Relaxed structures: GaAlO3

A uniaxial stress strained GaAlO3 along [11-20]. Positive strain is tensile. The atoms and the rest of the lattice relaxed, so that the only stress is the imposed one.

GaAlO3 (R-3), -1% uniaxial strain along [11-20], relaxed in PBE (ABINIT):
{"group": "P-1", "cell": {"a": 4.874, "b": 4.925, "c": 5.291, "alpha": 90.52, "beta": 117.39, "gamma": 119.66}, "sites": [["Al", "2i", 0.3038, 0.1527, 0.4544], ["Ga", "2i", 0.2813, 0.6425, 0.922], ["O", "2i", 0.1838, 0.9485, 0.7409], ["O", "2i", 0.2065, 0.7641, 0.2589], ["O", "2i", 0.4962, 0.4427, 0.2605]]}

GaAlO3 (R-3), -2% uniaxial strain along [11-20], relaxed in PBE (ABINIT):
{"group": "P-1", "cell": {"a": 4.825, "b": 4.927, "c": 5.293, "alpha": 91.06, "beta": 117.06, "gamma": 119.31}, "sites": [["Al", "2i", 0.3051, 0.1541, 0.4549], ["Ga", "2i", 0.2817, 0.6446, 0.9225], ["O", "2i", 0.1843, 0.9494, 0.7414], ["O", "2i", 0.2057, 0.7639, 0.2584], ["O", "2i", 0.4972, 0.4425, 0.2616]]}

GaAlO3 (R-3), -3% uniaxial strain along [11-20], relaxed in PBE (ABINIT):
{"group": "P-1", "cell": {"a": 4.776, "b": 4.931, "c": 5.296, "alpha": 91.63, "beta": 116.72, "gamma": 118.96}, "sites": [["Al", "2i", 0.3065, 0.1557, 0.4556], ["Ga", "2i", 0.2819, 0.6468, 0.9228], ["O", "2i", 0.1849, 0.9504, 0.7418], ["O", "2i", 0.2048, 0.7637, 0.2578], ["O", "2i", 0.4983, 0.4422, 0.2629]]}

GaAlO3 (R-3), -3% uniaxial strain along [11-20], other dimensions held, relaxed in PBE (ABINIT):
{"group": "P-1", "cell": {"a": 4.776, "b": 4.887, "c": 5.257, "alpha": 62.75, "beta": 62.99, "gamma": 60.75}, "sites": [["Al", "2i", 0.1499, 0.1541, 0.5447], ["Ga", "2i", 0.3584, 0.3555, 0.9239], ["O", "2i", 0.0534, 0.7644, 0.7414], ["O", "2i", 0.2355, 0.5572, 0.2611], ["O", "2i", 0.4425, 0.0508, 0.7417]]}
